Relaxed structures: Ag4Al3

One point defect at a time was put into Ag4Al3: Ag-on-Al antisite (site 2 of 3); Ag vacancy (site 4 of 4); Ag interstitial. The perfect cell has 28 atoms. Its lattice was held, and the atoms relaxed.

Ag4Al3 (R3m), relaxed in PBEsol:
{"group": "R3m", "cell": {"a": 2.911, "c": 46.665}, "sites": [["Ag", "3a", 0, 0, 0.1393], ["Ag", "3a", 0, 0, 0.2829], ["Ag", "3a", 0, 0, 0.566], ["Ag", "3a", 0, 0, 0.9996], ["Al", "3a", 0, 0, 0.4258], ["Al", "3a", 0, 0, 0.7119], ["Al", "3a", 0, 0, 0.8532]]}

A neutral Ag-on-Al antisite (site 2 of 3) in Ag4Al3 (R3m), 28-atom cell, relaxed in r2SCAN:
{"group": "R3m", "cell": {"a": 5.841, "c": 47.207}, "sites": [["Ag", "3a", 0, 0, 0.0003], ["Ag", "3a", 0, 0, 0.2854], ["Ag", "3a", 0, 0, 0.4341], ["Ag", "3a", 0, 0, 0.7177], ["Ag", "3a", 0, 0, 0.86], ["Ag", "9b", 0.0003, 0.5001, 0.8605], ["Ag", "9b", 0.0007, 0.5003, 0.7174], ["Ag", "9b", 0.1667, 0.3334, 0.7676], ["Ag", "9b", 0.1672, 0.3344, 0.3346], ["Al", "3a", 0, 0, 0.1468], ["Al", "3a", 0, 0, 0.574], ["Al", "9b", 0.0006, 0.5003, 0.1467], ["Al", "9b", 0.0022, 0.5011, 0.2886], ["Al", "9b", 0.0041, 0.5021, 0.5736]]}

A neutral Ag-on-Al antisite (site 2 of 3) in Ag4Al3 (R3m), 28-atom cell, relaxed in PBEsol:
{"group": "R3m", "cell": {"a": 5.823, "c": 46.665}, "sites": [["Ag", "3a", 0, 0, 0.0009], ["Ag", "3a", 0, 0, 0.2855], ["Ag", "3a", 0, 0, 0.434], ["Ag", "3a", 0, 0, 0.7177], ["Ag", "3a", 0, 0, 0.8598], ["Ag", "9b", 0, 0.5, 0.4341], ["Ag", "9b", 0.0004, 0.5002, 0.8602], ["Ag", "9b", 0.0005, 0.5003, 0.7176], ["Ag", "9b", 0.1669, 0.3338, 0.3349], ["Al", "3a", 0, 0, 0.1465], ["Al", "3a", 0, 0, 0.5737], ["Al", "9b", 0.0007, 0.5003, 0.1465], ["Al", "9b", 0.0022, 0.5011, 0.2892], ["Al", "9b", 0.0036, 0.5018, 0.5734]]}

A neutral Ag vacancy (site 4 of 4) in Ag4Al3 (R3m), 28-atom cell, relaxed in r2SCAN:
{"group": "R3m", "cell": {"a": 5.841, "c": 47.207}, "sites": [["Ag", "3a", 0, 0, 0.2176], ["Ag", "3a", 0, 0, 0.3597], ["Ag", "3a", 0, 0, 0.5006], ["Ag", "9b", 0.0004, 0.5002, 0.5007], ["Ag", "9b", 0.0007, 0.5004, 0.9342], ["Ag", "9b", 0.0011, 0.5005, 0.3608], ["Ag", "9b", 0.1677, 0.3354, 0.5514], ["Al", "3a", 0, 0, 0.0743], ["Al", "3a", 0, 0, 0.6459], ["Al", "3a", 0, 0, 0.7879], ["Al", "9b", 0.0005, 0.5002, 0.788], ["Al", "9b", 0.0011, 0.5006, 0.0743], ["Al", "9b", 0.0057, 0.5028, 0.6459]]}

A neutral Ag vacancy (site 4 of 4) in Ag4Al3 (R3m), 28-atom cell, relaxed in PBEsol:
{"group": "R3m", "cell": {"a": 5.823, "c": 46.665}, "sites": [["Ag", "3a", 0, 0, 0.2177], ["Ag", "3a", 0, 0, 0.3593], ["Ag", "3a", 0, 0, 0.501], ["Ag", "9b", 0.0005, 0.5003, 0.5011], ["Ag", "9b", 0.0006, 0.5003, 0.934], ["Ag", "9b", 0.0011, 0.5006, 0.3605], ["Ag", "9b", 0.1679, 0.3358, 0.5515], ["Al", "3a", 0, 0, 0.0741], ["Al", "3a", 0, 0, 0.6457], ["Al", "3a", 0, 0, 0.7884], ["Al", "9b", 0.0004, 0.5002, 0.7885], ["Al", "9b", 0.0013, 0.5007, 0.074], ["Al", "9b", 0.0065, 0.5033, 0.6454]]}

A neutral Ag interstitial in Ag4Al3 (R3m), 28-atom cell, relaxed in r2SCAN:
29
Lattice="-2.9203 5.0581 0 -2.9203 -5.0581 0 2.9203 -1.686 15.7356" pbc="T T T"
Ag -1.551 0.788 2.031
Ag -4.373 0.806 2.143
Ag -2.949 -1.593 2.19
Ag -2.982 3.402 2.365
Ag -3.055 -3.458 4.067
Ag -2.75 1.431 4.416
Ag -4.277 -1.06 4.654
Ag -1.296 -1.107 4.94
Ag -1.755 -3.905 6.135
Al -1.087 2.104 6.72
Al -2.646 0.055 6.988
Al 0.618 -0.805 7.335
Al -1.478 -2.079 7.549
Ag -1.637 -4.075 9.274
Ag -3.192 -1.516 9.328
Ag -1.615 0.971 9.262
Ag -0.171 -1.566 9.622
Al -0.165 1.795 11.419
Al -0.143 -3.323 11.486
Al -1.666 -0.705 11.507
Al 1.328 -0.7 11.525
Al -0.128 -4.965 13.647
Al -1.596 -2.459 13.553
Al 1.342 -2.46 13.574
Al -0.143 0.101 13.595
Ag 2.844 -1.659 15.638
Ag -0.11 -1.641 15.578
Ag 1.376 -4.14 15.704
Ag 1.341 0.93 15.688

A neutral Ag interstitial in Ag4Al3 (R3m), 28-atom cell, relaxed in PBEsol:
29
Lattice="-2.9113 5.0425 0 -2.9113 -5.0425 0 2.9113 -1.6808 15.5549" pbc="T T T"
Ag -1.545 0.761 2.016
Ag -4.365 0.793 2.136
Ag -2.938 -1.598 2.185
Ag -2.965 3.377 2.329
Ag -3.069 -3.456 4.039
Ag -2.753 1.435 4.352
Ag -4.292 -1.033 4.6
Ag -1.327 -1.116 4.847
Ag -1.73 -3.847 6.074
Al -1.101 2.133 6.62
Al -2.635 0.062 6.869
Al 0.56 -0.759 7.209
Al -1.492 -2.05 7.492
Ag -1.594 0.958 9.132
Ag -1.62 -4.059 9.153
Ag -3.192 -1.502 9.226
Ag -0.14 -1.564 9.507
Al -0.128 -3.324 11.342
Al -0.156 1.784 11.274
Al -1.651 -0.71 11.363
Al 1.334 -0.692 11.398
Al -1.579 -2.464 13.408
Al 1.348 -2.461 13.435
Al -0.111 -4.96 13.511
Al -0.137 0.092 13.459
Ag -0.108 -1.648 15.413
Ag 1.378 -4.135 15.542
Ag 2.846 -1.667 15.468
Ag 1.346 0.914 15.523
